Relaxed structures: TiRu3O8

One point defect at a time was put into TiRu3O8: O vacancy (next to 3 Ru); O vacancy (next to 2 Ru and 1 Ti); H interstitial. The perfect cell has 24 atoms. Its lattice was held, and the atoms relaxed.

TiRu3O8 (R-3), relaxed in PBEsol (Quantum ESPRESSO):
{"group": "R-3", "cell": {"a": 6.864, "c": 8.309}, "sites": [["O", "6c", 0, 0, 0.153], ["O", "18f", 0.0334, 0.7644, 0.6163], ["Ru", "9d", 0, 0.5, 0.5], ["Ti", "3b", 0, 0, 0.5]]}

A neutral O vacancy (next to 3 Ru) in TiRu3O8 (R-3), 24-atom cell, relaxed in PBEsol (Quantum ESPRESSO):
{"group": "R3", "cell": {"a": 6.864, "c": 16.619}, "sites": [["O", "3a", 0, 0, 0.0798], ["O", "3a", 0, 0, 0.4291], ["O", "3a", 0, 0, 0.9259], ["O", "9b", 0.0396, 0.7753, 0.6888], ["O", "9b", 0.0402, 0.617, 0.8611], ["O", "9b", 0.0923, 0.4016, 0.4737], ["O", "9b", 0.1165, 0.4086, 0.9747], ["Ru", "9b", 0.1533, 0.343, 0.5828], ["Ru", "9b", 0.1651, 0.828, 0.0831], ["Ti", "3a", 0, 0, 0.2373], ["Ti", "3a", 0, 0, 0.7439]]}

A neutral O vacancy (next to 2 Ru and 1 Ti) in TiRu3O8 (R-3), 24-atom cell, relaxed in PBEsol (Quantum ESPRESSO):
23
Lattice="3.4319 1.9814 -5.5396 -3.4319 1.9814 -5.5396 0 3.9629 5.5396" pbc="T T T"
O 0.034 4.055 -9.761
Ti -0.109 3.768 -6.739
O -0.526 5.581 -6.125
O 1.706 3.79 -6.038
O -1.085 2.478 -5.86
Ru 1.739 2.946 -4.192
Ru -1.745 3.224 -4.186
O 0.062 4.004 -4.156
Ru 0.052 5.982 -4.199
O -0.777 1.756 -3.196
O 2.442 4.498 -3.201
O -1.728 5.346 -3.2
O 1.719 2.104 -2.382
O 0.615 6.319 -2.352
O -0.008 3.982 -1.518
Ru -0.011 2.047 -1.417
Ru 1.7 4.95 -1.41
Ru -1.722 4.905 -1.297
O 0.676 2.472 0.323
O 1.071 5.287 0.445
O -1.674 4.16 0.506
Ti -0.031 4.072 1.664
O -0.006 4.001 4.166

A neutral H interstitial in TiRu3O8 (R-3), 24-atom cell, relaxed in PBEsol (Quantum ESPRESSO):
{"group": "P-1", "cell": {"a": 6.811, "b": 6.811, "c": 6.811, "alpha": 60.51, "beta": 60.51, "gamma": 60.51}, "sites": [["H", "1a", 0, 0, 0], ["O", "2i", 0.0751, 0.0625, 0.7877], ["O", "2i", 0.079, 0.58, 0.5766], ["O", "2i", 0.0841, 0.2756, 0.0675], ["O", "2i", 0.2266, 0.9333, 0.4197], ["O", "2i", 0.2739, 0.5782, 0.0731], ["O", "2i", 0.4253, 0.9242, 0.9234], ["O", "2i", 0.4275, 0.2248, 0.4257], ["O", "2i", 0.4333, 0.4202, 0.7218], ["Ru", "2i", 0.2521, 0.7516, 0.2464], ["Ru", "2i", 0.2552, 0.2551, 0.2482], ["Ru", "2i", 0.2578, 0.2493, 0.7442], ["Ti", "2i", 0.2366, 0.7329, 0.736]]}
